Relaxed structures: TiGeSi

In TiGeSi, every Ge atom was replaced by Pd or Pt. Each began in the structure of TiGeSi, and the atoms and the lattice relaxed within its symmetry.

TiPdSi (F222), held on the lattice of TiGeSi, relaxed in PBE (GPAW):
{"group": "F222", "cell": {"a": 4.94, "b": 8.462, "c": 8.705}, "sites": [["Pd", "8i", 0.25, 0.0909, 0.25], ["Si", "8f", 0, 0.1835, 0], ["Ti", "4b", 0, 0, 0.5], ["Ti", "4d", 0.25, 0.25, 0.75]]}
